Relaxed structures: TaWSi4

In TaWSi4, every Ta atom was replaced by V, Nb or Mo. Each began in the structure of TaWSi4, and the atoms and the lattice relaxed within its symmetry.

VWSi4 (Cmmm), held on the lattice of TaWSi4, relaxed in PBEsol:
{"group": "Cmmm", "cell": {"a": 4.57, "b": 7.967, "c": 4.567}, "sites": [["Si", "4i", 0, 0.3336, 0], ["Si", "4j", 0, 0.1624, 0.5], ["V", "2a", 0, 0, 0], ["W", "2c", 0, 0.5, 0.5]]}

VWSi4 (Cmmm), held on the lattice of TaWSi4, relaxed in r2SCAN:
{"group": "Cmmm", "cell": {"a": 4.586, "b": 7.957, "c": 4.582}, "sites": [["Si", "4i", 0, 0.3338, 0], ["Si", "4j", 0, 0.1622, 0.5], ["V", "2a", 0, 0, 0], ["W", "2c", 0, 0.5, 0.5]]}
